Relaxed structures: CoNi3Cu3

The amount of Ag in CoNi3Cu3 was varied, by putting it in place of one Cu atom (next to 9 Cu and 3 Ni) in cells of 28 and 14 atoms. In each cell the atoms and the lattice relaxed.

CoNi3Cu3 (R3m), spin-polarized, relaxed in r2SCAN:
{"group": "R3m", "cell": {"a": 2.482, "c": 43.058}, "sites": [["Co", "3a", 0, 0, 0.0019], ["Cu", "3a", 0, 0, 0.2863], ["Cu", "3a", 0, 0, 0.571], ["Cu", "3a", 0, 0, 0.8557], ["Ni", "3a", 0, 0, 0.1413], ["Ni", "3a", 0, 0, 0.4286], ["Ni", "3a", 0, 0, 0.7152]]}

Ag substituting for Cu (next to 9 Cu and 3 Ni) in CoNi3Cu3 (R3m), 8.33% Ag, spin-polarized, relaxed in r2SCAN:
{"group": "R3m", "cell": {"a": 4.998, "c": 43.37}, "sites": [["Ag", "3a", 0, 0, 0.8563], ["Co", "3a", 0, 0, 0.002], ["Co", "9b", 0.1669, 0.3338, 0.3355], ["Cu", "3a", 0, 0, 0.2875], ["Cu", "3a", 0, 0, 0.571], ["Cu", "9b", 0.0003, 0.5001, 0.8555], ["Cu", "9b", 0.0011, 0.5005, 0.2869], ["Cu", "9b", 0.1689, 0.3378, 0.9061], ["Ni", "3a", 0, 0, 0.1407], ["Ni", "3a", 0, 0, 0.4276], ["Ni", "3a", 0, 0, 0.7151], ["Ni", "9b", 0.0003, 0.5001, 0.7149], ["Ni", "9b", 0.0044, 0.5022, 0.1397], ["Ni", "9b", 0.1671, 0.3342, 0.7613]]}

Ag substituting for Cu (next to 9 Cu and 3 Ni) in CoNi3Cu3 (R3m), 8.33% Ag, spin-polarized, relaxed in PBEsol:
{"group": "R3m", "cell": {"a": 4.973, "c": 42.996}, "sites": [["Ag", "3a", 0, 0, 0.3563], ["Co", "3a", 0, 0, 0.5022], ["Co", "9b", 0.167, 0.3339, 0.8357], ["Cu", "3a", 0, 0, 0.0713], ["Cu", "3a", 0, 0, 0.788], ["Cu", "9b", 0.0002, 0.5001, 0.3554], ["Cu", "9b", 0.001, 0.5005, 0.7875], ["Cu", "9b", 0.1688, 0.3375, 0.4063], ["Ni", "3a", 0, 0, 0.2144], ["Ni", "3a", 0, 0, 0.6408], ["Ni", "3a", 0, 0, 0.9272], ["Ni", "9b", 0.0004, 0.5002, 0.2143], ["Ni", "9b", 0.0043, 0.5022, 0.6398], ["Ni", "9b", 0.167, 0.3341, 0.2609]]}

Ag substituting for Cu (next to 9 Cu and 3 Ni) in CoNi3Cu3 (R3m), 16.7% Ag, spin-polarized, relaxed in r2SCAN:
14
Lattice="-1.263 2.1875 0 1.263 2.1875 0 0 -1.4583 -28.977" pbc="T T T"
Ni 0 1.458 -27.036
Ni 0 0 -25.04
Ni 0 2.917 -23.093
Ag 0 1.458 -20.754
Cu 0 0 -18.389
Cu 0 2.917 -16.326
Co 0 1.458 -14.243
Ni 0 0 -12.251
Ni 0 2.917 -10.259
Ni 0 1.458 -8.303
Cu 0 0 -6.266
Cu 0 2.917 -4.202
Cu 0 1.458 -2.136
Co 0 0 -0.052

Ag substituting for Cu (next to 9 Cu and 3 Ni) in CoNi3Cu3 (R3m), 16.7% Ag, spin-polarized, relaxed in PBEsol:
14
Lattice="-1.2563 2.1759 0 1.2563 2.1759 0 0 -1.4506 -28.7024" pbc="T T T"
Ni 0 1.451 -26.794
Ni 0 0 -24.806
Ni 0 2.901 -22.854
Ag 0 1.451 -20.561
Cu 0 0 -18.224
Cu 0 2.901 -16.163
Co 0 1.451 -14.111
Ni 0 0 -12.175
Ni 0 2.901 -10.189
Ni 0 1.451 -8.225
Cu 0 0 -6.207
Cu 0 2.901 -4.146
Cu 0 1.451 -2.082
Co 0 0 -0.029
